Monoclinic GaB3N3Sb from first principles

GaB3N3Sb was modelled from AlB3N3P (Cm; itself made from BN by substitution) by replacing Al by Ga, then replacing P by Sb.

The geometry is from PBE+D3(BJ) (VASP, 520 eV cutoff) under symmetry constraints. Single-point runs followed with r2SCAN+rVV10 (VASP).

Computing times, on virtual CPUs of a shared server
Method | k-points | One run
PBE+D3(BJ) (VASP) | 14×9×14 | 3 min on 6 CPUs
r2SCAN+rVV10 (VASP) | 14×9×14 | 9.6 min on 6 CPUs
One run is the wall time to compute the 8-atom cell from scratch, at fixed geometry with those k-points, plus any analysis of its bands, orbitals and charges, which differs between methods.

An atom moved by 1.3 Å as the cell relaxed, so its bonds may not be those that it was built with. A machine-learned potential finds that this structure, once disturbed, distorts and gains at least 184 meV per atom.

Property | Method and value
Band gap (eV) | r2SCAN+rVV10 gives 0.23
Formation energy (eV/atom) | PBE+D3(BJ) gives −0.106
Volume per atom (Å³) | PBE+D3(BJ) gives 12.34

The crystal is monoclinic (Cm). Its primitive cell in JSON:
{"lattice_angstrom": [[0.0, 2.7159, 0.0], [-1.3997, 0.0, 5.0305], [7.2778, -1.3579, -0.1878]], "species": ["B", "B", "B", "N", "N", "N", "Ga", "Sb"], "fractional": [[0.0252, 0.8119, 0.0504], [0.2099, 0.7192, 0.4198], [0.5798, 0.4799, 0.1595], [0.5359, 0.7051, 0.0719], [0.2266, 0.9911, 0.4533], [0.6881, 0.5509, 0.3761], [0.7697, 0.2496, 0.5394], [0.9648, 0.1589, 0.9297]]}